Relaxed structures: TiNbRu4Al2

In TiNbRu4Al2, one Al atom in 8 was replaced by Zn, Ge or Sn. All runs used one cell of 32 atoms, in which the atoms and the lattice relaxed.

Zn substituting for Al in TiNbRu4Al2 (R-3m), 1 in 8, relaxed in r2SCAN:
{"group": "R3m", "cell": {"a": 8.633, "c": 21.131}, "sites": [["Al", "3a", 0, 0, 0.7516], ["Al", "9b", 0.0001, 0.5, 0.2483], ["Al", "9b", 0.0002, 0.5001, 0.7516], ["Nb", "3a", 0, 0, 0.0002], ["Nb", "9b", 0.0017, 0.5008, 0.9995], ["Ru", "3a", 0, 0, 0.1245], ["Ru", "3a", 0, 0, 0.3764], ["Ru", "3a", 0, 0, 0.625], ["Ru", "3a", 0, 0, 0.8747], ["Ru", "9b", 0.0008, 0.5004, 0.3753], ["Ru", "9b", 0.0024, 0.5012, 0.625], ["Ru", "9b", 0.1668, 0.3337, 0.4584], ["Ru", "9b", 0.1678, 0.3356, 0.2079], ["Ti", "3a", 0, 0, 0.5001], ["Ti", "9b", 0.1673, 0.3346, 0.8336], ["Zn", "3a", 0, 0, 0.2492]]}

Zn substituting for Al in TiNbRu4Al2 (R-3m), 1 in 8, relaxed in PBEsol:
{"group": "R3m", "cell": {"a": 8.593, "c": 21.032}, "sites": [["Al", "3a", 0, 0, 0.7515], ["Al", "9b", 0.0001, 0.5, 0.2484], ["Al", "9b", 0.0002, 0.5001, 0.7515], ["Nb", "3a", 0, 0, 0.0002], ["Nb", "9b", 0.0019, 0.5009, 0.9995], ["Ru", "3a", 0, 0, 0.1246], ["Ru", "3a", 0, 0, 0.3764], ["Ru", "3a", 0, 0, 0.625], ["Ru", "3a", 0, 0, 0.8746], ["Ru", "9b", 0.0008, 0.5004, 0.3753], ["Ru", "9b", 0.0024, 0.5012, 0.6249], ["Ru", "9b", 0.1668, 0.3337, 0.4584], ["Ru", "9b", 0.1677, 0.3354, 0.2078], ["Ti", "3a", 0, 0, 0.5002], ["Ti", "9b", 0.1674, 0.3348, 0.8336], ["Zn", "3a", 0, 0, 0.2493]]}

Ge substituting for Al in TiNbRu4Al2 (R-3m), 1 in 8, relaxed in r2SCAN:
{"group": "R3m", "cell": {"a": 8.632, "c": 21.135}, "sites": [["Al", "3a", 0, 0, 0.7515], ["Al", "9b", 0, 0.5, 0.7517], ["Al", "9b", 0.0002, 0.5001, 0.2484], ["Ge", "3a", 0, 0, 0.248], ["Nb", "3a", 0, 0, 0], ["Nb", "9b", 0.1669, 0.3338, 0.3336], ["Ru", "3a", 0, 0, 0.1253], ["Ru", "3a", 0, 0, 0.3752], ["Ru", "3a", 0, 0, 0.6248], ["Ru", "3a", 0, 0, 0.8748], ["Ru", "9b", 0.0002, 0.5001, 0.3753], ["Ru", "9b", 0.0005, 0.5002, 0.8749], ["Ru", "9b", 0.1667, 0.3334, 0.4585], ["Ru", "9b", 0.1667, 0.3335, 0.9581], ["Ti", "3a", 0, 0, 0.5], ["Ti", "9b", 0.0011, 0.5006, 0.4998]]}

Ge substituting for Al in TiNbRu4Al2 (R-3m), 1 in 8, relaxed in PBEsol:
{"group": "R3m", "cell": {"a": 8.594, "c": 21.038}, "sites": [["Al", "3a", 0, 0, 0.7515], ["Al", "9b", 0, 0.5, 0.7516], ["Al", "9b", 0.0001, 0.5001, 0.2485], ["Ge", "3a", 0, 0, 0.2481], ["Nb", "3a", 0, 0, 0], ["Nb", "9b", 0.1669, 0.3339, 0.3336], ["Ru", "3a", 0, 0, 0.1253], ["Ru", "3a", 0, 0, 0.3752], ["Ru", "3a", 0, 0, 0.6247], ["Ru", "3a", 0, 0, 0.8748], ["Ru", "9b", 0.0001, 0.5, 0.3753], ["Ru", "9b", 0.0005, 0.5003, 0.8749], ["Ru", "9b", 0.1667, 0.3334, 0.4585], ["Ru", "9b", 0.1668, 0.3336, 0.958], ["Ti", "3a", 0, 0, 0.5], ["Ti", "9b", 0.0011, 0.5005, 0.4998]]}

Sn substituting for Al in TiNbRu4Al2 (R-3m), 1 in 8, relaxed in r2SCAN:
{"group": "R3m", "cell": {"a": 8.671, "c": 21.227}, "sites": [["Al", "3a", 0, 0, 0.7516], ["Al", "9b", 0.1667, 0.3334, 0.5818], ["Al", "9b", 0.1668, 0.3335, 0.0849], ["Nb", "3a", 0, 0, 0.9999], ["Nb", "9b", 0.168, 0.336, 0.3341], ["Ru", "3a", 0, 0, 0.1228], ["Ru", "3a", 0, 0, 0.3772], ["Ru", "3a", 0, 0, 0.6251], ["Ru", "3a", 0, 0, 0.8745], ["Ru", "9b", 0.001, 0.5005, 0.3754], ["Ru", "9b", 0.0053, 0.5026, 0.6255], ["Ru", "9b", 0.1671, 0.3343, 0.4584], ["Ru", "9b", 0.1698, 0.3395, 0.2076], ["Sn", "3a", 0, 0, 0.2483], ["Ti", "3a", 0, 0, 0.5], ["Ti", "9b", 0.0034, 0.5017, 0.4993]]}

Sn substituting for Al in TiNbRu4Al2 (R-3m), 1 in 8, relaxed in PBEsol:
{"group": "R3m", "cell": {"a": 8.631, "c": 21.128}, "sites": [["Al", "3a", 0, 0, 0.7515], ["Al", "9b", 0.1667, 0.3334, 0.5818], ["Al", "9b", 0.1668, 0.3335, 0.0849], ["Nb", "3a", 0, 0, 0.9999], ["Nb", "9b", 0.1679, 0.3359, 0.3341], ["Ru", "3a", 0, 0, 0.1227], ["Ru", "3a", 0, 0, 0.3772], ["Ru", "3a", 0, 0, 0.6251], ["Ru", "3a", 0, 0, 0.8745], ["Ru", "9b", 0.0009, 0.5005, 0.3754], ["Ru", "9b", 0.0053, 0.5027, 0.6255], ["Ru", "9b", 0.1671, 0.3342, 0.4584], ["Ru", "9b", 0.1698, 0.3396, 0.2075], ["Sn", "3a", 0, 0, 0.2483], ["Ti", "3a", 0, 0, 0.5], ["Ti", "9b", 0.0033, 0.5016, 0.4993]]}
